Relaxed structures: AgFeS2

In AgFeS2, every S atom was replaced by O or Se. Each began in the structure of AgFeS2, and the atoms and the lattice relaxed within its symmetry.

AgFeS2 (started in I-4), spin-polarized, relaxed in PBEsol:
{"group": "I-42d", "cell": {"a": 5.497, "c": 10.214}, "sites": [["Ag", "4a", 0, 0, 0], ["Fe", "4b", 0, 0, 0.5], ["S", "8d", 0.2028, 0.75, 0.625]]}

AgFeS2 (I-4), spin-polarized, relaxed in r2SCAN+rVV10:
{"group": "I-4", "cell": {"a": 5.632, "c": 10.31}, "sites": [["Ag", "2a", 0, 0, 0], ["Ag", "2c", 0, 0.5, 0.25], ["Fe", "2b", 0, 0, 0.5], ["Fe", "2d", 0, 0.5, 0.75], ["S", "8g", 0.2066, 0.7498, 0.6251]]}

AgFeS2 (I-4), spin-polarized, relaxed in HISS:
{"group": "I-4", "cell": {"a": 5.704, "c": 10.518}, "sites": [["Ag", "2a", 0, 0, 0], ["Ag", "2c", 0, 0.5, 0.25], ["Fe", "2b", 0, 0, 0.5], ["Fe", "2d", 0, 0.5, 0.75], ["S", "8g", 0.2048, 0.7499, 0.625]]}

AgFeO2 (I-42d), spin-polarized, relaxed in HSE06:
{"group": "I-42d", "cell": {"a": 5.068, "c": 8.717}, "sites": [["Ag", "4a", 0, 0, 0], ["Fe", "4b", 0, 0, 0.5], ["O", "8d", 0.1647, 0.75, 0.625]]}

AgFeO2 (I-42d), spin-polarized, relaxed in PBEsol:
{"group": "I-42d", "cell": {"a": 4.976, "c": 8.548}, "sites": [["Ag", "4a", 0, 0, 0], ["Fe", "4b", 0, 0, 0.5], ["O", "8d", 0.1713, 0.75, 0.625]]}

AgFeO2 (I-42d), spin-polarized, relaxed in r2SCAN:
{"group": "I-42d", "cell": {"a": 5.052, "c": 8.586}, "sites": [["Ag", "4a", 0, 0, 0], ["Fe", "4b", 0, 0, 0.5], ["O", "8d", 0.1682, 0.75, 0.625]]}

AgFeO2 (I-42d), spin-polarized, relaxed in r2SCAN+rVV10:
{"group": "I-42d", "cell": {"a": 5.046, "c": 8.481}, "sites": [["Ag", "4a", 0, 0, 0], ["Fe", "4b", 0, 0, 0.5], ["O", "8d", 0.1701, 0.75, 0.625]]}

AgFeO2 (I-42d), spin-polarized, relaxed in HISS:
{"group": "I-42d", "cell": {"a": 5.051, "c": 8.688}, "sites": [["Ag", "4a", 0, 0, 0], ["Fe", "4b", 0, 0, 0.5], ["O", "8d", 0.1649, 0.75, 0.625]]}

AgFeSe2 (I-42d), spin-polarized, relaxed in HSE06:
{"group": "I-42d", "cell": {"a": 5.965, "c": 11.083}, "sites": [["Ag", "4a", 0, 0, 0], ["Fe", "4b", 0, 0, 0.5], ["Se", "8d", 0.211, 0.75, 0.625]]}

AgFeSe2 (I-42d), spin-polarized, relaxed in PBEsol:
{"group": "I-42d", "cell": {"a": 5.782, "c": 10.805}, "sites": [["Ag", "4a", 0, 0, 0], ["Fe", "4b", 0, 0, 0.5], ["Se", "8d", 0.2097, 0.75, 0.625]]}

AgFeSe2 (I-42d), spin-polarized, relaxed in r2SCAN+rVV10:
{"group": "I-42d", "cell": {"a": 5.9, "c": 10.846}, "sites": [["Ag", "4a", 0, 0, 0], ["Fe", "4b", 0, 0, 0.5], ["Se", "8d", 0.2119, 0.75, 0.625]]}

AgFeSe2 (I-42d), spin-polarized, relaxed in HISS:
{"group": "I-42d", "cell": {"a": 5.966, "c": 11.044}, "sites": [["Ag", "4a", 0, 0, 0], ["Fe", "4b", 0, 0, 0.5], ["Se", "8d", 0.2107, 0.75, 0.625]]}

AgFeSe2 (I-42d), held on the lattice of AgFeS2, spin-polarized, relaxed in HSE06:
{"group": "I-42d", "cell": {"a": 5.699, "c": 10.549}, "sites": [["Ag", "4a", 0, 0, 0], ["Fe", "4b", 0, 0, 0.5], ["Se", "8d", 0.2169, 0.75, 0.625]]}

AgFeSe2 (I-42d), held on the lattice of AgFeS2, spin-polarized, relaxed in PBEsol:
{"group": "I-42d", "cell": {"a": 5.499, "c": 10.213}, "sites": [["Ag", "4a", 0, 0, 0], ["Fe", "4b", 0, 0, 0.5], ["Se", "8d", 0.2097, 0.75, 0.625]]}

AgFeSe2 (I-42d), held on the lattice of AgFeS2, spin-polarized, relaxed in r2SCAN:
{"group": "I-42d", "cell": {"a": 5.654, "c": 10.396}, "sites": [["Ag", "4a", 0, 0, 0], ["Fe", "4b", 0, 0, 0.5], ["Se", "8d", 0.2149, 0.75, 0.625]]}

AgFeSe2 (I-42d), held on the lattice of AgFeS2, spin-polarized, relaxed in r2SCAN+rVV10:
{"group": "I-42d", "cell": {"a": 5.632, "c": 10.311}, "sites": [["Ag", "4a", 0, 0, 0], ["Fe", "4b", 0, 0, 0.5], ["Se", "8d", 0.2154, 0.75, 0.625]]}

AgFeSe2 (I-42d), held on the lattice of AgFeS2, spin-polarized, relaxed in HISS:
{"group": "I-42d", "cell": {"a": 5.705, "c": 10.515}, "sites": [["Ag", "4a", 0, 0, 0], ["Fe", "4b", 0, 0, 0.5], ["Se", "8d", 0.217, 0.75, 0.625]]}
